Relaxed structures: TaIrGe

In TaIrGe, every Ta atom was replaced by V or Nb. Each began in the structure of TaIrGe, and the atoms and the lattice relaxed within its symmetry.

TaIrGe (P-42m), relaxed in GAM (VASP):
{"group": "P-42m", "cell": {"a": 6.136, "c": 5.897}, "sites": [["Ge", "1a", 0, 0, 0], ["Ge", "1b", 0.5, 0.5, 0.5], ["Ge", "2e", 0, 0.5, 0], ["Ir", "4n", 0.2482, 0.2482, 0.2561], ["Ta", "1c", 0, 0, 0.5], ["Ta", "1d", 0.5, 0.5, 0], ["Ta", "2f", 0, 0.5, 0.5]]}

TaIrGe (P-42m), relaxed in r2SCAN+D3(BJ) (our DFT code):
{"group": "P-42m", "cell": {"a": 6.096, "c": 5.835}, "sites": [["Ge", "1a", 0, 0, 0], ["Ge", "1b", 0.5, 0.5, 0.5], ["Ge", "2e", 0, 0.5, 0], ["Ir", "4n", 0.2479, 0.2479, 0.2571], ["Ta", "1c", 0, 0, 0.5], ["Ta", "1d", 0.5, 0.5, 0], ["Ta", "2f", 0, 0.5, 0.5]]}

TaIrGe (P-42m), relaxed in HSE06 (our DFT code):
{"group": "P-42m", "cell": {"a": 6.105, "c": 5.844}, "sites": [["Ge", "1a", 0, 0, 0], ["Ge", "1b", 0.5, 0.5, 0.5], ["Ge", "2e", 0, 0.5, 0], ["Ir", "4n", 0.2476, 0.2476, 0.2578], ["Ta", "1c", 0, 0, 0.5], ["Ta", "1d", 0.5, 0.5, 0], ["Ta", "2f", 0, 0.5, 0.5]]}

VIrGe (P-42m), relaxed in PBEsol (our DFT code):
{"group": "P-42m", "cell": {"a": 5.876, "c": 5.664}, "sites": [["Ge", "1a", 0, 0, 0], ["Ge", "1b", 0.5, 0.5, 0.5], ["Ge", "2e", 0, 0.5, 0], ["Ir", "4n", 0.246, 0.246, 0.2645], ["V", "1c", 0, 0, 0.5], ["V", "1d", 0.5, 0.5, 0], ["V", "2f", 0, 0.5, 0.5]]}

VIrGe (P-42m), relaxed in GAM (VASP):
{"group": "P-42m", "cell": {"a": 5.95, "c": 5.714}, "sites": [["Ge", "1a", 0, 0, 0], ["Ge", "1b", 0.5, 0.5, 0.5], ["Ge", "2e", 0, 0.5, 0], ["Ir", "4n", 0.2458, 0.2458, 0.264], ["V", "1c", 0, 0, 0.5], ["V", "1d", 0.5, 0.5, 0], ["V", "2f", 0, 0.5, 0.5]]}

VIrGe (P-42m), relaxed in r2SCAN+D3(BJ) (our DFT code):
{"group": "P-42m", "cell": {"a": 5.875, "c": 5.666}, "sites": [["Ge", "1a", 0, 0, 0], ["Ge", "1b", 0.5, 0.5, 0.5], ["Ge", "2e", 0, 0.5, 0], ["Ir", "4n", 0.2462, 0.2462, 0.2644], ["V", "1c", 0, 0, 0.5], ["V", "1d", 0.5, 0.5, 0], ["V", "2f", 0, 0.5, 0.5]]}

VIrGe (P-42m), relaxed in HSE06 (our DFT code):
{"group": "P-42m", "cell": {"a": 5.868, "c": 5.683}, "sites": [["Ge", "1a", 0, 0, 0], ["Ge", "1b", 0.5, 0.5, 0.5], ["Ge", "2e", 0, 0.5, 0], ["Ir", "4n", 0.2466, 0.2466, 0.2653], ["V", "1c", 0, 0, 0.5], ["V", "1d", 0.5, 0.5, 0], ["V", "2f", 0, 0.5, 0.5]]}

NbIrGe (P-42m), relaxed in PBEsol (our DFT code):
{"group": "P-42m", "cell": {"a": 6.087, "c": 5.832}, "sites": [["Ge", "1a", 0, 0, 0], ["Ge", "1b", 0.5, 0.5, 0.5], ["Ge", "2e", 0, 0.5, 0], ["Ir", "4n", 0.2477, 0.2477, 0.2566], ["Nb", "1c", 0, 0, 0.5], ["Nb", "1d", 0.5, 0.5, 0], ["Nb", "2f", 0, 0.5, 0.5]]}

NbIrGe (P-42m), relaxed in GAM (VASP):
{"group": "P-42m", "cell": {"a": 6.149, "c": 5.892}, "sites": [["Ge", "1a", 0, 0, 0], ["Ge", "1b", 0.5, 0.5, 0.5], ["Ge", "2e", 0, 0.5, 0], ["Ir", "4n", 0.2478, 0.2478, 0.2557], ["Nb", "1c", 0, 0, 0.5], ["Nb", "1d", 0.5, 0.5, 0], ["Nb", "2f", 0, 0.5, 0.5]]}

NbIrGe (P-42m), relaxed in r2SCAN+D3(BJ) (our DFT code):
{"group": "P-42m", "cell": {"a": 6.097, "c": 5.835}, "sites": [["Ge", "1a", 0, 0, 0], ["Ge", "1b", 0.5, 0.5, 0.5], ["Ge", "2e", 0, 0.5, 0], ["Ir", "4n", 0.2473, 0.2473, 0.2568], ["Nb", "1c", 0, 0, 0.5], ["Nb", "1d", 0.5, 0.5, 0], ["Nb", "2f", 0, 0.5, 0.5]]}

NbIrGe (P-42m), relaxed in HSE06 (our DFT code):
{"group": "P-42m", "cell": {"a": 6.098, "c": 5.837}, "sites": [["Ge", "1a", 0, 0, 0], ["Ge", "1b", 0.5, 0.5, 0.5], ["Ge", "2e", 0, 0.5, 0], ["Ir", "4n", 0.2471, 0.2471, 0.2582], ["Nb", "1c", 0, 0, 0.5], ["Nb", "1d", 0.5, 0.5, 0], ["Nb", "2f", 0, 0.5, 0.5]]}

VIrGe (P-42m), held on the lattice of TaIrGe, relaxed in r2SCAN (our DFT code):
{"group": "P-42m", "cell": {"a": 6.118, "c": 5.858}, "sites": [["Ge", "1a", 0, 0, 0], ["Ge", "1b", 0.5, 0.5, 0.5], ["Ge", "2e", 0, 0.5, 0], ["Ir", "4n", 0.2456, 0.2456, 0.2677], ["V", "1c", 0, 0, 0.5], ["V", "1d", 0.5, 0.5, 0], ["V", "2f", 0, 0.5, 0.5]]}

VIrGe (P-42m), held on the lattice of TaIrGe, relaxed in PBEsol (our DFT code):
{"group": "P-42m", "cell": {"a": 6.09, "c": 5.84}, "sites": [["Ge", "1a", 0, 0, 0], ["Ge", "1b", 0.5, 0.5, 0.5], ["Ge", "2e", 0, 0.5, 0], ["Ir", "4n", 0.2452, 0.2452, 0.2676], ["V", "1c", 0, 0, 0.5], ["V", "1d", 0.5, 0.5, 0], ["V", "2f", 0, 0.5, 0.5]]}

VIrGe (P-42m), held on the lattice of TaIrGe, relaxed in GAM (VASP):
{"group": "P-42m", "cell": {"a": 6.137, "c": 5.897}, "sites": [["Ge", "1a", 0, 0, 0], ["Ge", "1b", 0.5, 0.5, 0.5], ["Ge", "2e", 0, 0.5, 0], ["Ir", "4n", 0.245, 0.245, 0.267], ["V", "1c", 0, 0, 0.5], ["V", "1d", 0.5, 0.5, 0], ["V", "2f", 0, 0.5, 0.5]]}

VIrGe (P-42m), held on the lattice of TaIrGe, relaxed in r2SCAN+D3(BJ) (our DFT code):
{"group": "P-42m", "cell": {"a": 6.096, "c": 5.835}, "sites": [["Ge", "1a", 0, 0, 0], ["Ge", "1b", 0.5, 0.5, 0.5], ["Ge", "2e", 0, 0.5, 0], ["Ir", "4n", 0.2456, 0.2456, 0.2673], ["V", "1c", 0, 0, 0.5], ["V", "1d", 0.5, 0.5, 0], ["V", "2f", 0, 0.5, 0.5]]}

VIrGe (P-42m), held on the lattice of TaIrGe, relaxed in HSE06 (our DFT code):
{"group": "P-42m", "cell": {"a": 6.105, "c": 5.844}, "sites": [["Ge", "1a", 0, 0, 0], ["Ge", "1b", 0.5, 0.5, 0.5], ["Ge", "2e", 0, 0.5, 0], ["Ir", "4n", 0.2462, 0.2462, 0.268], ["V", "1c", 0, 0, 0.5], ["V", "1d", 0.5, 0.5, 0], ["V", "2f", 0, 0.5, 0.5]]}
